Relaxed structures: Li2CaSiO4

A uniaxial stress strained Li2CaSiO4 along [0001]. Positive strain is tensile. Indices refer to the conventional cell of the ordered crystal (P3121). The atoms and the rest of the lattice relaxed, so that the only stress is the imposed one.

Li2CaSiO4 (P3121), -1.2% uniaxial strain along [0001], relaxed in PBEsol (VASP):
{"group": "P3_121", "cell": {"a": 4.949, "c": 11.942}, "sites": [["Ca", "3b", 0, 0.4443, "1/6"], ["Li", "6c", 0.0928, 0.4199, 0.9218], ["O", "6c", 0.0504, 0.4724, 0.5567], ["O", "6c", 0.0969, 0.7854, 0.9894], ["Si", "3a", 0, 0.2535, "2/3"]]}

Li2CaSiO4 (P3121), +1.2% uniaxial strain along [0001], relaxed in PBEsol (VASP):
{"group": "P3_121", "cell": {"a": 4.916, "c": 12.232}, "sites": [["Ca", "3b", 0, 0.4407, "1/6"], ["Li", "6c", 0.0896, 0.4191, 0.9215], ["O", "6c", 0.0476, 0.4708, 0.5578], ["O", "6c", 0.098, 0.7848, 0.9893], ["Si", "3a", 0, 0.2548, "2/3"]]}

Li2CaSiO4 (P3121), +2.4% uniaxial strain along [0001], relaxed in PBEsol (VASP):
{"group": "P3_121", "cell": {"a": 4.901, "c": 12.377}, "sites": [["Ca", "3b", 0, 0.4392, "1/6"], ["Li", "6c", 0.0883, 0.4189, 0.9214], ["O", "6c", 0.0468, 0.4697, 0.5583], ["O", "6c", 0.0989, 0.785, 0.989], ["Si", "3a", 0, 0.255, "2/3"]]}

Li2CaSiO4 (P3121), +2.4% uniaxial strain along [0001], other dimensions held, relaxed in PBEsol (VASP):
{"group": "P3_121", "cell": {"a": 4.932, "c": 12.377}, "sites": [["Ca", "3b", 0, 0.4411, "1/6"], ["Li", "6c", 0.09, 0.42, 0.9213], ["O", "6c", 0.0501, 0.467, 0.5584], ["O", "6c", 0.1003, 0.7881, 0.988], ["Si", "3a", 0, 0.2515, "2/3"]]}
